Relaxed structures: Hf2NbGa

The outermost plane of Ga on both faces of a (110) film of Hf2NbGa was replaced by Al, Zn or In. The film has 12 atoms in its cell. They relaxed, at the in-plane lattice that an earlier step gave it.

A (110) film of Hf2NbGa, about 7 Å thick, relaxed in PBEsol:
12
Lattice="6.2864 0 0 0 4.859 0 0 0 17.859" pbc="T T F"
Ga 3.143 0 6.316
Hf 1.583 2.429 6.544
Hf 4.703 2.429 6.544
Nb 0 0 6.608
Hf 1.578 0 8.929
Hf 4.708 0 8.929
Nb 0 2.429 8.929
Ga 3.143 2.429 8.929
Nb 0 0 11.251
Hf 1.583 2.429 11.315
Hf 4.703 2.429 11.315
Ga 3.143 0 11.543

A (110) film of Hf2NbGa, about 7 Å thick, relaxed in r2SCAN:
12
Lattice="6.2864 0 0 0 4.859 0 0 0 17.859" pbc="T T F"
Ga 3.143 0 6.257
Nb 0 0 6.545
Hf 1.595 2.429 6.52
Hf 4.691 2.429 6.52
Hf 1.577 0 8.929
Hf 4.709 0 8.929
Nb 0 2.429 8.929
Ga 3.143 2.429 8.929
Nb 0 0 11.314
Hf 1.595 2.429 11.339
Hf 4.691 2.429 11.339
Ga 3.143 0 11.602

A (110) film of Hf2NbGa, about 7 Å thick, with Al for the outermost Ga, relaxed in PBEsol:
12
Lattice="6.2864 0 0 0 4.859 0 0 0 18.2272" pbc="T T F"
Al 3.143 0 6.49
Hf 1.564 2.429 6.727
Hf 4.722 2.429 6.727
Nb 0 0 6.792
Hf 1.578 0 9.114
Hf 4.709 0 9.114
Nb 0 2.429 9.114
Ga 3.143 2.429 9.114
Nb 0 0 11.435
Hf 1.564 2.429 11.5
Hf 4.722 2.429 11.5
Al 3.143 0 11.738

A (110) film of Hf2NbGa, about 7 Å thick, with Al for the outermost Ga, relaxed in r2SCAN:
12
Lattice="6.2864 0 0 0 4.859 0 0 0 18.2272" pbc="T T F"
Al 3.143 0 6.436
Nb 0 0 6.726
Hf 1.577 2.429 6.706
Hf 4.709 2.429 6.706
Hf 1.576 0 9.114
Hf 4.71 0 9.114
Nb 0 2.429 9.114
Ga 3.143 2.429 9.114
Nb 0 0 11.501
Hf 1.577 2.429 11.521
Hf 4.709 2.429 11.521
Al 3.143 0 11.791

A (110) film of Hf2NbGa, about 7 Å thick, with Zn for the outermost Ga, relaxed in PBEsol:
12
Lattice="6.2864 0 0 0 4.859 0 0 0 18.2272" pbc="T T F"
Zn 3.143 0 6.666
Hf 1.547 2.429 6.73
Hf 4.74 2.429 6.73
Nb 0 0 6.815
Hf 1.568 0 9.114
Hf 4.719 0 9.114
Nb 0 2.429 9.114
Ga 3.143 2.429 9.114
Nb 0 0 11.412
Hf 1.547 2.429 11.498
Hf 4.74 2.429 11.498
Zn 3.143 0 11.561

A (110) film of Hf2NbGa, about 7 Å thick, with Zn for the outermost Ga, relaxed in r2SCAN:
12
Lattice="6.2864 0 0 0 4.859 0 0 0 18.2272" pbc="T T F"
Zn 3.143 0 6.632
Nb 0 0 6.749
Hf 1.553 2.429 6.708
Hf 4.733 2.429 6.708
Hf 1.568 0 9.114
Hf 4.718 0 9.114
Nb 0 2.429 9.114
Ga 3.143 2.429 9.114
Nb 0 0 11.478
Hf 1.553 2.429 11.519
Hf 4.733 2.429 11.519
Zn 3.143 0 11.596

A (110) film of Hf2NbGa, about 7 Å thick, with In for the outermost Ga, relaxed in PBEsol:
12
Lattice="6.2864 0 0 0 4.859 0 0 0 18.2272" pbc="T T F"
In 3.143 0 6.172
Hf 1.555 2.429 6.746
Hf 4.731 2.429 6.746
Nb 0 0 6.77
Hf 1.571 0 9.114
Hf 4.715 0 9.114
Nb 0 2.429 9.114
Ga 3.143 2.429 9.114
Nb 0 0 11.457
Hf 1.555 2.429 11.482
Hf 4.731 2.429 11.482
In 3.143 0 12.055

A (110) film of Hf2NbGa, about 7 Å thick, with In for the outermost Ga, relaxed in r2SCAN:
12
Lattice="6.2864 0 0 0 4.859 0 0 0 18.2272" pbc="T T F"
In 3.143 0 6.094
Nb 0 0 6.707
Hf 1.568 2.429 6.724
Hf 4.719 2.429 6.724
Hf 1.57 0 9.114
Hf 4.716 0 9.114
Nb 0 2.429 9.114
Ga 3.143 2.429 9.114
Nb 0 0 11.521
Hf 1.568 2.429 11.503
Hf 4.719 2.429 11.503
In 3.143 0 12.134
